Relaxed structures: VSnS2Se2

Biaxial strain was applied to VSnS2Se2 in the (0001) plane. Positive strain is tensile. Indices refer to the conventional cell of the ordered crystal (P-3m1). The atoms and the rest of the lattice relaxed, so that the only stress is the imposed one.

VSnS2Se2 (P-3m1), -2% biaxial strain in the (0001) plane, spin-polarized, relaxed in rVV10:
{"group": "P-3m1", "cell": {"a": 3.546, "c": 12.088}, "sites": [["S", "2d", "1/3", "2/3", 0.6288], ["Se", "2d", "1/3", "2/3", 0.1254], ["Sn", "1b", 0, 0, 0.5], ["V", "1a", 0, 0, 0]]}

VSnS2Se2 (P-3m1), -2% biaxial strain in the (0001) plane, spin-polarized, relaxed in HSE06+D3(BJ):
{"group": "P-3m1", "cell": {"a": 3.45, "c": 11.719}, "sites": [["S", "2d", "1/3", "2/3", 0.6293], ["Se", "2d", "1/3", "2/3", 0.1267], ["Sn", "1b", 0, 0, 0.5], ["V", "1a", 0, 0, 0]]}

VSnS2Se2 (P-3m1), -1% biaxial strain in the (0001) plane, spin-polarized, relaxed in rVV10:
{"group": "P-3m1", "cell": {"a": 3.583, "c": 11.985}, "sites": [["S", "2d", "1/3", "2/3", 0.6289], ["Se", "2d", "1/3", "2/3", 0.1252], ["Sn", "1b", 0, 0, 0.5], ["V", "1a", 0, 0, 0]]}

VSnS2Se2 (P-3m1), -1% biaxial strain in the (0001) plane, spin-polarized, relaxed in HSE06+D3(BJ):
{"group": "P-3m1", "cell": {"a": 3.485, "c": 11.642}, "sites": [["S", "2d", "1/3", "2/3", 0.6291], ["Se", "2d", "1/3", "2/3", 0.1264], ["Sn", "1b", 0, 0, 0.5], ["V", "1a", 0, 0, 0]]}

VSnS2Se2 (P-3m1), +1% biaxial strain in the (0001) plane, spin-polarized, relaxed in rVV10:
{"group": "P-3m1", "cell": {"a": 3.655, "c": 11.75}, "sites": [["S", "2d", "1/3", "2/3", 0.6295], ["Se", "2d", "1/3", "2/3", 0.1251], ["Sn", "1b", 0, 0, 0.5], ["V", "1a", 0, 0, 0]]}

VSnS2Se2 (P-3m1), +1% biaxial strain in the (0001) plane, spin-polarized, relaxed in r2SCAN+D3(BJ):
{"group": "P-3m1", "cell": {"a": 3.587, "c": 11.912}, "sites": [["S", "2d", "1/3", "2/3", 0.6249], ["Se", "2d", "1/3", "2/3", 0.1226], ["Sn", "1b", 0, 0, 0.5], ["V", "1a", 0, 0, 0]]}

VSnS2Se2 (P-3m1), +1% biaxial strain in the (0001) plane, spin-polarized, relaxed in HSE06+D3(BJ):
{"group": "P-3m1", "cell": {"a": 3.556, "c": 11.475}, "sites": [["S", "2d", "1/3", "2/3", 0.6287], ["Se", "2d", "1/3", "2/3", 0.1257], ["Sn", "1b", 0, 0, 0.5], ["V", "1a", 0, 0, 0]]}

VSnS2Se2 (P-3m1), +2% biaxial strain in the (0001) plane, spin-polarized, relaxed in rVV10:
{"group": "P-3m1", "cell": {"a": 3.691, "c": 11.6}, "sites": [["S", "2d", "1/3", "2/3", 0.6302], ["Se", "2d", "1/3", "2/3", 0.1252], ["Sn", "1b", 0, 0, 0.5], ["V", "1a", 0, 0, 0]]}

VSnS2Se2 (P-3m1), +2% biaxial strain in the (0001) plane, spin-polarized, relaxed in HSE06+D3(BJ):
{"group": "P-3m1", "cell": {"a": 3.591, "c": 11.388}, "sites": [["S", "2d", "1/3", "2/3", 0.6285], ["Se", "2d", "1/3", "2/3", 0.1254], ["Sn", "1b", 0, 0, 0.5], ["V", "1a", 0, 0, 0]]}

VSnS2Se2 (P-3m1), +2% biaxial strain in the (0001) plane, other dimensions held, spin-polarized, relaxed in rVV10:
{"group": "P-3m1", "cell": {"a": 3.691, "c": 11.879}, "sites": [["S", "2d", "1/3", "2/3", 0.6274], ["Se", "2d", "1/3", "2/3", 0.1229], ["Sn", "1b", 0, 0, 0.5], ["V", "1a", 0, 0, 0]]}

VSnS2Se2 (P-3m1), +2% biaxial strain in the (0001) plane, other dimensions held, spin-polarized, relaxed in HSE06+D3(BJ):
{"group": "P-3m1", "cell": {"a": 3.591, "c": 11.559}, "sites": [["S", "2d", "1/3", "2/3", 0.6269], ["Se", "2d", "1/3", "2/3", 0.1239], ["Sn", "1b", 0, 0, 0.5], ["V", "1a", 0, 0, 0]]}
